Crystal record: Sc8Fe3RuPd4 (I4/mmm)

This crystal was built from Sc2RuPd (P4/mmm) by replacing 75% of the Ru by Fe in an ordered pattern.

Structure relaxed by r2SCAN in the program VASP. Also run on that structure: TM (VASP). Relaxed separately: PBEsol (VASP) and the machine-learned potential SevenNet-0.

Computing times, on virtual CPUs of a shared Intel Xeon server
Method | k-points | One run
r2SCAN (VASP) | 5×5×5 | 2.5 min on 6 CPUs
PBEsol (VASP) | 5×5×5 | 2.4 min on 4 CPUs
TM (VASP) | 5×5×5 | 7.9 min on 4 CPUs
SevenNet-0 | n/a | under 1 s on 1 CPU
One run is the wall time to compute the 16-atom cell from scratch, at fixed geometry with those k-points, plus any analysis of its bands, orbitals and charges, which differs between methods.

In a related crystal, the density of states within 0.4 eV of E_F still moved on a denser k-mesh. The properties listed below are for a state with no moment on Fe. TM is Tao and Mo's meta-GGA, which comes from an expansion of the density matrix. The density of states is a broadened average over interpolated bands, and can be 20% or more from the value at the Fermi level itself.

The crystal is tetragonal (I4/mmm). Its primitive cell in POSCAR format:
Sc8Fe3RuPd4
1.0
0 6.4386 0
-6.4386 0 0
3.2193 3.2193 6.379
Sc Fe Ru Pd
8 3 1 4
Direct
0.8851 0.1149 0.2339
0.8851 0.6191 0.2339
0.3809 0.1149 0.2339
0.3809 0.6191 0.2339
0.6149 0.3851 0.7661
0.6149 0.8809 0.7661
0.1191 0.3851 0.7661
0.1191 0.8809 0.7661
0.25 0.75 0
0.25 0.25 0
0.75 0.75 0
0.75 0.25 0
0.9997 0.0003 0.5006
0 0.5 0.5
0.5 0 0.5
0.5003 0.4997 0.4994

Method | Formation energy (eV/atom) | Volume per atom (Å³) | Bulk modulus (GPa) | Density of states within 0.4 eV of E_F (states/eV per atom)
r2SCAN | −0.550 | 16.53 | n/a | 0.32
PBEsol | −0.606 | 16.02 | n/a | 0.47
SevenNet-0 | −0.655 | 16.68 | 124 | n/a
TM | n/a | n/a | n/a | 0.41

It has no band gap in r2SCAN.

At 0 K, SevenNet-0 finds no imaginary vibration in a supercell of 64 atoms.